AgNiSn (P4/nmm)

This crystal was derived from CuNiSn (P4/nmm) by replacing Cu by Ag.

Structure relaxed by r2SCAN in our DFT code. Relaxed separately: PBEsol (our DFT code).

Computing times, on virtual CPUs of a shared AMD EPYC server
Method | k-points | One run
r2SCAN (our DFT code) | 10×10×7 | 54 s on 1 CPU
PBEsol (our DFT code) | 10×10×7 | 43 s on 1 CPU
MS-B86bl (VASP) | 10×10×7 | not given
SCAN (VASP) | 10×10×7 | not given
HSE06 (our DFT code) | 8×8×6 | 76 s on 6 CPUs
One run is the wall time to compute the 6-atom cell from scratch, at fixed geometry with those k-points, plus any analysis of its bands, orbitals and charges, which differs between methods.

The properties listed below are for a state with no moment on Ni. The plasma energy is the unscreened one, from the bands' slopes on the Fermi surface, which was sampled on a fine grid of its own, and not on the k-mesh. It is not the plasmon's energy, which is shifted by transitions between bands. Among metals that have been measured, Drude fits to optical data mostly come within 10% of such values for simple and noble metals. They are up to about 40% lower for transition metals and their compounds, and lower still for strongly correlated ones. The mean over directions is a root mean square. The product ρλ of resistivity and mean free path follows from the Fermi surface alone, which was sampled on a fine grid of its own, and not on the k-mesh. It assumes one mean free path λ for all electrons, and gives neither ρ nor λ by itself. The smaller it is, the less resistivity a thin film's or wire's surfaces add. As a guide to real films it is rough: among metals that have been measured, fits to resistivity against thickness match it for some, and are larger for most, at times tenfold. The mean over directions is a harmonic one, and can be far from the value in any one direction: here the values in the basal plane and along c differ by a factor of up to 1.6.

The crystal is tetragonal (P4/nmm). Its primitive cell in fractional coordinates:
a, b, c = 4.134, 4.134, 6.183 Å; α, β, γ = 90°, 90°, 90°
Ni 0 0 0
Ni 0.5 0.5 0
Ag 0.5 0 0.2892
Ag 0 0.5 0.7108
Sn 0.5 0 0.7452
Sn 0 0.5 0.2548

At 0 K, PBEsol finds an imaginary vibration in a supercell of 192 atoms, which may only come from too few k-points. In r2SCAN it is unstable against its elements.

Method | Formation energy (eV/atom) | Volume per atom (Å³) | Drude plasma energy (mean over directions), in eV | Resistivity times mean free path, ρλ (mean over directions), in 10⁻¹⁶ Ω m²
r2SCAN | 0.034 | 17.61 | 5.70 | 9.82
PBEsol | −0.050 | 17.09 | 5.63 | 9.60

It has no band gap in r2SCAN. It has none in HSE06 either.